Relaxed structures: LiGaO2

In LiGaO2, every Ga atom was replaced by Al, Sc or In. Each began in the structure of LiGaO2, and the atoms and the lattice relaxed within its symmetry.

LiGaO2 (I-42d), relaxed in r2SCAN+D3(BJ):
{"group": "I-42d", "cell": {"a": 4.422, "c": 8.641}, "sites": [["Ga", "4b", 0, 0, 0.5], ["Li", "4a", 0, 0, 0], ["O", "8d", 0.2291, 0.75, 0.625]]}

LiAlO2 (I-42d), relaxed in r2SCAN+D3(BJ):
{"group": "I-42d", "cell": {"a": 4.369, "c": 8.306}, "sites": [["Al", "4b", 0, 0, 0.5], ["Li", "4a", 0, 0, 0], ["O", "8d", 0.2093, 0.75, 0.625]]}

LiScO2 (I-42d), relaxed in PBEsol:
{"group": "I-42d", "cell": {"a": 4.53, "c": 9.552}, "sites": [["Li", "4a", 0, 0, 0], ["O", "8d", 0.2419, 0.75, 0.625], ["Sc", "4b", 0, 0, 0.5]]}

LiScO2 (I-42d), relaxed in r2SCAN+D3(BJ):
{"group": "I-42d", "cell": {"a": 4.5, "c": 9.585}, "sites": [["Li", "4a", 0, 0, 0], ["O", "8d", 0.2455, 0.75, 0.625], ["Sc", "4b", 0, 0, 0.5]]}

LiInO2 (I-42d), relaxed in PBEsol:
{"group": "I-42d", "cell": {"a": 4.603, "c": 9.688}, "sites": [["In", "4b", 0, 0, 0.5], ["Li", "4a", 0, 0, 0], ["O", "8d", 0.236, 0.75, 0.125]]}

LiInO2 (I-42d), relaxed in r2SCAN+D3(BJ):
{"group": "I-42d", "cell": {"a": 4.567, "c": 9.697}, "sites": [["In", "4b", 0, 0, 0.5], ["Li", "4a", 0, 0, 0], ["O", "8d", 0.2344, 0.75, 0.125]]}

LiAlO2 (I-42d), held on the lattice of LiGaO2, relaxed in r2SCAN:
{"group": "I-42d", "cell": {"a": 4.45, "c": 8.655}, "sites": [["Al", "4b", 0, 0, 0.5], ["Li", "4a", 0, 0, 0], ["O", "8d", 0.1985, 0.75, 0.625]]}

LiAlO2 (I-42d), held on the lattice of LiGaO2, relaxed in PBEsol:
{"group": "I-42d", "cell": {"a": 4.462, "c": 8.647}, "sites": [["Al", "4b", 0, 0, 0.5], ["Li", "4a", 0, 0, 0], ["O", "8d", 0.2, 0.75, 0.625]]}

LiAlO2 (I-42d), held on the lattice of LiGaO2, relaxed in r2SCAN+D3(BJ):
{"group": "I-42d", "cell": {"a": 4.422, "c": 8.64}, "sites": [["Al", "4b", 0, 0, 0.5], ["Li", "4a", 0, 0, 0], ["O", "8d", 0.2007, 0.75, 0.625]]}
